Relaxed structures: BrF3

Biaxial strain was applied to BrF3 in the (001) plane. Positive strain is tensile. The atoms and the rest of the lattice relaxed, so that the only stress is the imposed one.

BrF3 (Cmc21), relaxed in PBE+D3(BJ) (VASP) (doubtful):
{"group": "Cmc2_1", "cell": {"a": 5.675, "b": 7.941, "c": 6.025}, "sites": [["Br", "4a", 0, 0.1661, 0.7561], ["F", "4a", 0, 0.061, 0.0838], ["F", "4a", 0, 0.2732, 0.4918], ["F", "4a", 0, 0.3675, 0.8984]]}

BrF3 (Cmc21), -0.5% biaxial strain in the (001) plane, relaxed in PBE+D3(BJ) (VASP) (doubtful):
{"group": "Cmc2_1", "cell": {"a": 5.646, "b": 7.889, "c": 6.051}, "sites": [["Br", "4a", 0, 0.1658, 0.2436], ["F", "4a", 0, 0.0625, 0.9151], ["F", "4a", 0, 0.2725, 0.5075], ["F", "4a", 0, 0.3693, 0.1038]]}

BrF3 (Cmc21), +0.5% biaxial strain in the (001) plane, relaxed in PBE+D3(BJ) (VASP) (doubtful):
{"group": "Cmc2_1", "cell": {"a": 5.702, "b": 7.968, "c": 6.008}, "sites": [["Br", "4a", 0, 0.1663, 0.7561], ["F", "4a", 0, 0.0605, 0.0835], ["F", "4a", 0, 0.2734, 0.4911], ["F", "4a", 0, 0.3667, 0.8994]]}

BrF3 (Cmc21), +1% biaxial strain in the (001) plane, relaxed in PBE+D3(BJ) (VASP) (doubtful):
{"group": "Cmc2_1", "cell": {"a": 5.731, "b": 8.008, "c": 5.987}, "sites": [["Br", "4a", 0, 0.1665, 0.7559], ["F", "4a", 0, 0.0595, 0.0827], ["F", "4a", 0, 0.2738, 0.4904], ["F", "4a", 0, 0.3653, 0.901]]}

BrF3 (Cmc21), +1% biaxial strain in the (001) plane, other dimensions held, relaxed in PBE+D3(BJ) (VASP) (doubtful):
{"group": "Cmc2_1", "cell": {"a": 5.731, "b": 8.008, "c": 6.029}, "sites": [["Br", "4a", 0, 0.1654, 0.7558], ["F", "4a", 0, 0.0594, 0.0824], ["F", "4a", 0, 0.2727, 0.4923], ["F", "4a", 0, 0.3645, 0.8995]]}
